Relaxed structures: W2Ni3Si

One point defect at a time was put into W2Ni3Si: Ni vacancy; Si-on-Ni antisite; W vacancy. The perfect cell has 36 atoms. Its lattice was held, and the atoms relaxed.

W2Ni3Si (P63/mmc), relaxed in PBE:
{"group": "P6_3/mmc", "cell": {"a": 4.751, "c": 7.546}, "sites": [["Ni", "6h", 0.1693, 0.3385, 0.75], ["Si", "2a", 0, 0, 0], ["W", "4f", "1/3", "2/3", 0.0642]]}

W2Ni3Si (P63/mmc), relaxed in r2SCAN:
{"group": "P6_3/mmc", "cell": {"a": 4.706, "c": 7.495}, "sites": [["Ni", "6h", 0.1692, 0.3384, 0.75], ["Si", "2a", 0, 0, 0], ["W", "4f", "1/3", "2/3", 0.0644]]}

A neutral Ni vacancy in W2Ni3Si (P63/mmc), 36-atom cell, spin-polarized, relaxed in PBE:
{"group": "Amm2", "cell": {"a": 7.546, "b": 14.253, "c": 8.229}, "sites": [["Ni", "2a", 0, 0, 0.1661], ["Ni", "4d", 0, 0.0818, 0.4143], ["Ni", "4d", 0, 0.085, 0.9158], ["Ni", "4d", 0, 0.1668, 0.669], ["Ni", "4d", 0, 0.2491, 0.9158], ["Ni", "4e", 0.5, 0.0808, 0.5997], ["Ni", "4e", 0.5, 0.0846, 0.0788], ["Ni", "4e", 0.5, 0.165, 0.3323], ["Ni", "4e", 0.5, 0.2489, 0.0859], ["Si", "4c", 0.2586, 0, 0.9876], ["Si", "8f", 0.2514, 0.1654, 0.501], ["W", "4c", 0.1857, 0, 0.6678], ["W", "4c", 0.3159, 0, 0.3312], ["W", "8f", 0.1865, 0.166, 0.1674], ["W", "8f", 0.3141, 0.1665, 0.8332]]}

A neutral Si-on-Ni antisite in W2Ni3Si (P63/mmc), 36-atom cell, spin-polarized, relaxed in PBE:
{"group": "Amm2", "cell": {"a": 7.546, "b": 14.253, "c": 8.229}, "sites": [["Ni", "2a", 0, 0, 0.1741], ["Ni", "4d", 0, 0.0822, 0.4175], ["Ni", "4d", 0, 0.085, 0.9175], ["Ni", "4d", 0, 0.1664, 0.6703], ["Ni", "4d", 0, 0.2488, 0.9167], ["Ni", "4e", 0.5, 0.0828, 0.5848], ["Ni", "4e", 0.5, 0.0834, 0.0751], ["Ni", "4e", 0.5, 0.1664, 0.3273], ["Ni", "4e", 0.5, 0.2482, 0.0817], ["Si", "2b", 0.5, 0, 0.8192], ["Si", "4c", 0.2423, 0, 0.0088], ["Si", "8f", 0.2509, 0.1661, 0.4995], ["W", "4c", 0.1836, 0, 0.6703], ["W", "4c", 0.3165, 0, 0.3334], ["W", "8f", 0.1861, 0.1676, 0.1679], ["W", "8f", 0.3123, 0.1668, 0.8326]]}

A neutral W vacancy in W2Ni3Si (P63/mmc), 36-atom cell, relaxed in PBE:
{"group": "P31m", "cell": {"a": 8.229, "c": 7.546}, "sites": [["Ni", "3c", 0, 0.4974, 0.7494], ["Ni", "3c", 0, 0.8366, 0.2529], ["Ni", "6d", 0.1635, 0.3322, 0.749], ["Ni", "6d", 0.1692, 0.6671, 0.2511], ["Si", "3c", 0, 0.666, 0.0015], ["Si", "3c", 0, 0.67, 0.5008], ["W", "1a", 0, 0, 0.9304], ["W", "2b", "1/3", "2/3", 0.5634], ["W", "2b", "1/3", "2/3", 0.9352], ["W", "3c", 0, 0.332, 0.0631], ["W", "3c", 0, 0.3355, 0.4347]]}

A neutral W vacancy in W2Ni3Si (P63/mmc), 36-atom cell, relaxed in r2SCAN:
{"group": "P31m", "cell": {"a": 8.151, "c": 7.495}, "sites": [["Ni", "3c", 0, 0.1634, 0.747], ["Ni", "3c", 0, 0.5026, 0.2504], ["Ni", "6d", 0.1635, 0.8313, 0.2511], ["Ni", "6d", 0.169, 0.5022, 0.7488], ["Si", "3c", 0, 0.3304, 0.4992], ["Si", "3c", 0, 0.3339, 0.9985], ["W", "1a", 0, 0, 0.0719], ["W", "2b", "1/3", "2/3", 0.0649], ["W", "2b", "1/3", "2/3", 0.4363], ["W", "3c", 0, 0.6658, 0.5653], ["W", "3c", 0, 0.6679, 0.9365]]}
